Relaxed structures: NaLiTaNbO6

One point defect at a time was put into NaLiTaNbO6: O vacancy (site 1 of 3); O vacancy (site 2 of 3). The perfect cell has 30 atoms. Its lattice was held, and the atoms relaxed.

A neutral O vacancy (site 1 of 3) in NaLiTaNbO6 (C2), 30-atom cell, relaxed in PBEsol (VASP):
29
Lattice="-4.8288 -1.5681 5.2475 4.8288 -1.5681 5.2475 0 6.1127 5.0808" pbc="T T T"
O -1.949 -0.514 4.031
O 2.1 -0.486 4.058
O 0.067 1.749 4.084
Ta -1.425 1.008 5.121
Nb 1.574 0.997 5.167
Nb -3.198 -1.558 5.297
Ta 3.357 -1.558 5.294
O 0.074 5.44 6.161
O 2.1 2.45 6.319
O -1.94 2.48 6.308
O -2.503 -0.121 6.419
O 2.685 -0.105 6.445
Li -1.82 4.043 7.738
Na 1.197 4.036 7.735
Na -3.589 1.487 7.75
Li 3.037 1.508 7.758
Li -1.824 -1.123 7.898
Na 1.195 -1.13 7.904
O -2.004 0.525 9.178
O 2.149 0.551 9.18
O -2.739 3.103 9.195
O 2.893 3.072 9.203
O 0.064 2.725 9.361
O 0.066 -2.339 9.568
Ta -1.461 1.969 10.352
Nb 1.609 1.971 10.366
O 0.064 1.2 11.354
O 2.106 3.43 11.547
O -1.96 3.456 11.544

A neutral O vacancy (site 2 of 3) in NaLiTaNbO6 (C2), 30-atom cell, relaxed in PBEsol (VASP):
29
Lattice="-4.8288 -1.5681 5.2475 4.8288 -1.5681 5.2475 0 6.1127 5.0808" pbc="T T T"
O -1.951 -0.53 4.047
O 2.135 -0.469 4.023
O 0.102 1.71 4.179
Ta -1.466 1.008 5.21
Nb 1.605 0.979 5.19
O 0.028 5.428 6.132
O 0.049 0.281 6.234
O -1.943 2.562 6.334
O 2.761 -0.205 6.425
O -2.763 -0.053 6.365
O 2.143 2.436 6.359
Na 1.2 4.074 7.717
Na 1.165 -1.1 7.846
Li -1.858 -1.042 7.812
Na -3.611 1.52 7.801
Li 3.017 1.476 7.789
Li -1.732 3.958 7.761
O 2.831 3.045 9.116
O 2.181 0.5 9.211
O -2.69 3.038 9.197
O -1.889 0.468 9.283
O 0.084 -2.56 9.359
O 0.071 2.808 9.408
Nb 1.613 1.998 10.319
Nb -3.238 4.54 10.294
Ta 3.363 4.514 10.299
Ta -1.431 1.995 10.437
O 0.113 1.403 11.498
O -2.001 3.506 11.545
